Relaxed structures: Pb4Sn2S3Se3

In Pb4Sn2S3Se3, every Sn atom was replaced by Zn, Ge or Cd. Each began in the structure of Pb4Sn2S3Se3, and the atoms and the lattice relaxed within its symmetry.

Pb4Sn2S3Se3 (C2/m), relaxed in PBEsol:
{"group": "C2/m", "cell": {"a": 18.328, "b": 4.204, "c": 8.413, "beta": 103.2}, "sites": [["Pb", "4i", 0.001, 0, 0.7429], ["Pb", "4i", 0.1694, 0.5, 0.0788], ["S", "2d", 0, 0.5, 0.5], ["S", "4i", 0.1663, 0, 0.8251], ["Se", "2b", 0, 0.5, 0], ["Se", "4i", 0.1699, 0, 0.3396], ["Sn", "4i", 0.1641, 0.5, 0.589]]}

Pb4Sn2S3Se3 (C2/m), relaxed in r2SCAN:
{"group": "C2/m", "cell": {"a": 18.572, "b": 4.258, "c": 8.525, "beta": 103.24}, "sites": [["Pb", "4i", 0.0013, 0, 0.7426], ["Pb", "4i", 0.1692, 0.5, 0.0804], ["S", "2d", 0, 0.5, 0.5], ["S", "4i", 0.1665, 0, 0.8241], ["Se", "2b", 0, 0.5, 0], ["Se", "4i", 0.1698, 0, 0.3379], ["Sn", "4i", 0.1652, 0.5, 0.5901]]}

Pb4Zn2S3Se3 (C2/m), unstable to distortion according to a learned potential, relaxed in PBEsol:
{"group": "C2/m", "cell": {"a": 17.652, "b": 4.074, "c": 9.127, "beta": 112.29}, "sites": [["Pb", "4i", 0.0251, 0, 0.2722], ["Pb", "4i", 0.1816, 0.5, 0.1057], ["S", "2d", 0, 0.5, 0.5], ["S", "4i", 0.141, 0, 0.8163], ["Se", "2b", 0, 0.5, 0], ["Se", "4i", 0.2224, 0, 0.3407], ["Zn", "4i", 0.1432, 0.5, 0.6832]]}

Pb4Zn2S3Se3 (C2/m), unstable to distortion according to a learned potential, relaxed in r2SCAN:
{"group": "C2/m", "cell": {"a": 17.809, "b": 4.163, "c": 9.181, "beta": 110.93}, "sites": [["Pb", "4i", 0.022, 0, 0.2698], ["Pb", "4i", 0.1822, 0.5, 0.1025], ["S", "2d", 0, 0.5, 0.5], ["S", "4i", 0.1394, 0, 0.8039], ["Se", "2b", 0, 0.5, 0], ["Se", "4i", 0.2189, 0, 0.3298], ["Zn", "4i", 0.1437, 0.5, 0.6776]]}

Pb4Ge2S3Se3 (C2/m), unstable to distortion according to a learned potential, relaxed in PBEsol:
{"group": "C2/m", "cell": {"a": 17.983, "b": 4.098, "c": 8.304, "beta": 102.95}, "sites": [["Ge", "4i", 0.1677, 0.5, 0.5927], ["Pb", "4i", 0.0003, 0, 0.263], ["Pb", "4i", 0.1703, 0.5, 0.0827], ["S", "2d", 0, 0.5, 0.5], ["S", "4i", 0.1653, 0, 0.8043], ["Se", "2b", 0, 0.5, 0], ["Se", "4i", 0.1766, 0, 0.35]]}

Pb4Ge2S3Se3 (C2/m), unstable to distortion according to a learned potential, relaxed in r2SCAN:
{"group": "C2/m", "cell": {"a": 18.285, "b": 4.125, "c": 8.581, "beta": 103.44}, "sites": [["Ge", "4i", 0.1669, 0.5, 0.6041], ["Pb", "4i", 0.0014, 0, 0.2652], ["Pb", "4i", 0.1703, 0.5, 0.093], ["S", "2d", 0, 0.5, 0.5], ["S", "4i", 0.1626, 0, 0.788], ["Se", "2b", 0, 0.5, 0], ["Se", "4i", 0.178, 0, 0.3341]]}

Pb4Cd2S3Se3 (C2/m), relaxed in HSE06:
{"group": "C2/m", "cell": {"a": 18.254, "b": 4.165, "c": 8.419, "beta": 103.32}, "sites": [["Cd", "4i", 0.1649, 0.5, 0.5963], ["Pb", "4i", 0.002, 0, 0.7397], ["Pb", "4i", 0.1698, 0.5, 0.0933], ["S", "2d", 0, 0.5, 0.5], ["S", "4i", 0.1642, 0, 0.8014], ["Se", "2b", 0, 0.5, 0], ["Se", "4i", 0.1742, 0, 0.3494]]}

Pb4Cd2S3Se3 (C2/m), relaxed in PBEsol:
{"group": "C2/m", "cell": {"a": 18.042, "b": 4.122, "c": 8.285, "beta": 103.24}, "sites": [["Cd", "4i", 0.164, 0.5, 0.5903], ["Pb", "4i", 0.0002, 0, 0.7397], ["Pb", "4i", 0.1698, 0.5, 0.0854], ["S", "2d", 0, 0.5, 0.5], ["S", "4i", 0.1643, 0, 0.8043], ["Se", "2b", 0, 0.5, 0], ["Se", "4i", 0.174, 0, 0.352]]}

Pb4Cd2S3Se3 (C2/m), relaxed in r2SCAN:
{"group": "C2/m", "cell": {"a": 18.255, "b": 4.165, "c": 8.415, "beta": 103.22}, "sites": [["Cd", "4i", 0.1646, 0.5, 0.5928], ["Pb", "4i", 0.0016, 0, 0.7399], ["Pb", "4i", 0.1699, 0.5, 0.0905], ["S", "2d", 0, 0.5, 0.5], ["S", "4i", 0.1643, 0, 0.8016], ["Se", "2b", 0, 0.5, 0], ["Se", "4i", 0.174, 0, 0.3497]]}

Pb4Zn2S3Se3 (C2/m), held on the lattice of Pb4Sn2S3Se3, relaxed in HSE06:
{"group": "C2/m", "cell": {"a": 18.561, "b": 4.253, "c": 8.524, "beta": 103.3}, "sites": [["Pb", "4i", 0.0003, 0, 0.7257], ["Pb", "4i", 0.1649, 0.5, 0.0964], ["S", "2d", 0, 0.5, 0.5], ["S", "4i", 0.1575, 0, 0.7772], ["Se", "2b", 0, 0.5, 0], ["Se", "4i", 0.1835, 0, 0.3291], ["Zn", "4i", 0.1846, 0.5, 0.6765]]}

Pb4Zn2S3Se3 (C2/m), held on the lattice of Pb4Sn2S3Se3, relaxed in PBEsol:
{"group": "C2/m", "cell": {"a": 18.326, "b": 4.204, "c": 8.412, "beta": 103.18}, "sites": [["Pb", "4i", 0.0027, 0, 0.2719], ["Pb", "4i", 0.1681, 0.5, 0.0963], ["S", "2d", 0, 0.5, 0.5], ["S", "4i", 0.157, 0, 0.7781], ["Se", "2b", 0, 0.5, 0], ["Se", "4i", 0.1851, 0, 0.3364], ["Zn", "4i", 0.1803, 0.5, 0.6673]]}

Pb4Zn2S3Se3 (C2/m), held on the lattice of Pb4Sn2S3Se3, relaxed in r2SCAN:
{"group": "C2/m", "cell": {"a": 18.57, "b": 4.258, "c": 8.525, "beta": 103.22}, "sites": [["Pb", "4i", 0.0004, 0, 0.2746], ["Pb", "4i", 0.1653, 0.5, 0.0951], ["S", "2d", 0, 0.5, 0.5], ["S", "4i", 0.1571, 0, 0.7747], ["Se", "2b", 0, 0.5, 0], ["Se", "4i", 0.1841, 0, 0.3291], ["Zn", "4i", 0.1847, 0.5, 0.6774]]}
